Orthorhombic Ni8Al2P from first principles

This crystal was built from Pd8Al2P (C2/m) by replacing Pd by Ni.

How was it computed?
We optimised the atoms and lattice with plane-wave r2SCAN in VASP, keeping the symmetry. For comparison we relaxed it with the machine-learned potential PET-OMat-S.

Computing times, on virtual CPUs of a shared Intel Xeon server
Method | k-points | One run
r2SCAN (VASP) | 8×6×8 | not given
PET-OMat-S | n/a | under 1 s on 1 CPU
PBEsol+DMFT (w2dynamics) | 10×10×10 | 11 min on 16 CPUs
One run is the wall time to compute the 11-atom cell from scratch, at fixed geometry with those k-points, plus any analysis of its bands, orbitals and charges, which differs between methods. DMFT's k-points and times are for primitive cells, which can have fewer atoms, and one run covers its bands and all the iterations of its loop.

The properties listed below are for a state with no moment on Ni. The formation energy's elemental references include orthorhombic P. The density of states is a broadened average over interpolated bands, and can be 20% or more from the value at the Fermi level itself.

Where are the atoms?
The crystal is orthorhombic (Immm). Its primitive cell in POSCAR format:
Ni8Al2P
1.0
0 0 4.0002
0.1622 -5.0794 0
5.9729 2.7325 -2.0001
Al P Ni
2 1 8
Direct
0.3133 0.3133 0.6267
0.6867 0.6867 0.3733
0 0 0
0.1378 0.3957 0.2756
0.8622 0.6043 0.7244
0.1378 0.8798 0.2756
0.8622 0.1202 0.7244
0.3167 0.8167 0.6334
0.6833 0.1833 0.3666
0.5 0.2508 0
0.5 0.7492 0

What does the calculation predict?
Property | r2SCAN | PET-OMat-S
Formation energy (eV/atom) | −0.417 | −0.419
Volume per atom (Å³) | 11.19 | 11.48
Bulk modulus (GPa) | n/a | 175
Density of states within 0.4 eV of E_F (states/eV per atom) | 0.69 | n/a

It has no band gap in r2SCAN, and the states at the Fermi level are mainly Ni d. Dynamical mean-field theory (PBEsol+DMFT in w2dynamics; U = 8.5 eV and J = 0.93 eV on Ni d; a static U of 2 eV on P p) describes the paramagnet at 600 K. Such results depend on U and J, and some true Mott insulators stay metals. The paramagnet is a Fermi liquid. It has a mass enhancement of 1.4 and no large unscreened d moment.

What is known of its stability?
At 0 K, PET-OMat-S finds no imaginary vibration in a supercell of 44 atoms.